Orthorhombic Ba2Au3Ge from first principles

This crystal was derived from BaSi2 (P6/mmm) by replacing 25% of the Si by Ge in an ordered pattern, then replacing Si by Au.

Method
We optimised the atoms and lattice with plane-wave PBEsol in VASP, keeping the symmetry. For comparison we relaxed it with r2SCAN (GPAW).

Computing times, on virtual CPUs of a shared Intel Xeon server
Method | k-points | One run
PBEsol (VASP) | 9×9×9 | not given
MS-B86bl (VASP) | 9×9×9 | not given
r2SCAN (GPAW) | 9×9×9 | 5.7 min on 8 CPUs
r2SCAN (VASP) | 9×9×9 | not given
One run is the wall time to compute the 6-atom cell from scratch, at fixed geometry with those k-points, plus any analysis of its bands, orbitals and charges, which differs between methods.

The cell's proportions changed by 23% as it relaxed. The density of states is a broadened average over interpolated bands, and can be 20% or more from the value at the Fermi level itself.

Structure
The crystal is orthorhombic (Imm2). Its primitive cell in extended XYZ format, in Å:
6
Lattice="4.5768 0 0 2.2884 4.0176 4.4294 -2.2884 -4.0176 4.4294" pbc="T T T"
Ge 2.288 -1.394 6.644
Au 2.288 -1.297 2.215
Au 2.288 1.506 2.215
Au 2.288 1.164 6.644
Ba 4.577 0.011 0.052
Ba 4.577 0.011 4.377

Properties
Method | Formation energy (eV/atom) | Volume per atom (Å³) | Density of states at E_F (states/eV per atom)
PBEsol | −0.665 | 27.15 | 0.49
r2SCAN | −0.755 | 28.66 | 0.46

It has no band gap in PBEsol, and the states at the Fermi level are mainly Ge p, Au d and Au p. The machine-learned potential PET-OMAD-S has no result, as it relaxes the parent to another structure.